Relaxed structures: InAlN2

In InAlN2, every N atom was replaced by P or Sb. Each began in the structure of InAlN2, and the atoms and the lattice relaxed within its symmetry.

InAlN2 (Pmn21), relaxed in vdW-DF3-opt2 (Quantum ESPRESSO) (doubtful: the result may have an error that comes from the set-up or the analysis):
{"group": "Pmn2_1", "cell": {"a": 3.309, "b": 5.882, "c": 5.325}, "sites": [["Al", "2a", 0, 0.4204, 0.5018], ["In", "2a", 0, 0.0988, 0.0026], ["N", "2a", 0, 0.1127, 0.5974], ["N", "2a", 0, 0.4499, 0.1382]]}

InAlN2 (Pmn21), relaxed in r2SCAN+D3(BJ)+SOC (our DFT code) (doubtful: the result may have an error that comes from the set-up or the analysis):
{"group": "Pmn2_1", "cell": {"a": 3.284, "b": 5.843, "c": 5.261}, "sites": [["Al", "2a", 0, 0.4197, 0.5024], ["In", "2a", 0, 0.0997, 0.0037], ["N", "2a", 0, 0.1127, 0.596], ["N", "2a", 0, 0.45, 0.138]]}

InAlP2 (Pmn21), relaxed in vdW-DF3-opt2 (Quantum ESPRESSO) (doubtful: the result may have an error that comes from the set-up or the analysis):
{"group": "Pmn2_1", "cell": {"a": 4.024, "b": 6.981, "c": 6.603}, "sites": [["Al", "2a", 0, 0.4212, 0.4975], ["In", "2a", 0, 0.0912, 0.9975], ["P", "2a", 0, 0.1003, 0.612], ["P", "2a", 0, 0.4364, 0.133]]}

InAlP2 (Pmn21), relaxed in r2SCAN+D3(BJ)+SOC (our DFT code) (doubtful: the result may have an error that comes from the set-up or the analysis):
{"group": "Pmn2_1", "cell": {"a": 3.993, "b": 6.933, "c": 6.547}, "sites": [["Al", "2a", 0, 0.421, 0.4979], ["In", "2a", 0, 0.0912, 0.9975], ["P", "2a", 0, 0.1003, 0.6117], ["P", "2a", 0, 0.4359, 0.1329]]}

InAlSb2 (Pmn21), relaxed in r2SCAN (our DFT code) (doubtful: the result may have an error that comes from the set-up or the analysis):
{"group": "Pmn2_1", "cell": {"a": 4.486, "b": 7.772, "c": 7.375}, "sites": [["Al", "2a", 0, 0.4207, 0.4975], ["In", "2a", 0, 0.0894, 0.9969], ["Sb", "2a", 0, 0.0968, 0.6144], ["Sb", "2a", 0, 0.4315, 0.1312]]}

InAlSb2 (Pmn21), relaxed in vdW-DF3-opt2 (Quantum ESPRESSO) (doubtful: the result may have an error that comes from the set-up or the analysis):
{"group": "Pmn2_1", "cell": {"a": 4.498, "b": 7.784, "c": 7.397}, "sites": [["Al", "2a", 0, 0.4206, 0.4971], ["In", "2a", 0, 0.0901, 0.9971], ["Sb", "2a", 0, 0.0963, 0.6145], ["Sb", "2a", 0, 0.4325, 0.1313]]}

InAlSb2 (Pmn21), relaxed in r2SCAN+D3(BJ)+SOC (our DFT code) (doubtful: the result may have an error that comes from the set-up or the analysis):
{"group": "Pmn2_1", "cell": {"a": 4.461, "b": 7.729, "c": 7.338}, "sites": [["Al", "2a", 0, 0.4208, 0.4973], ["In", "2a", 0, 0.0898, 0.997], ["Sb", "2a", 0, 0.0967, 0.6144], ["Sb", "2a", 0, 0.4318, 0.1313]]}

InAlSb2 (Pmn21), relaxed in LDA (CP2K) (doubtful: the result may have an error that comes from the set-up or the analysis):
{"group": "Pmn2_1", "cell": {"a": 4.43, "b": 7.659, "c": 7.276}, "sites": [["Al", "2a", 0, 0.4207, 0.4971], ["In", "2a", 0, 0.0896, 0.9973], ["Sb", "2a", 0, 0.0963, 0.6147], ["Sb", "2a", 0, 0.4321, 0.1309]]}
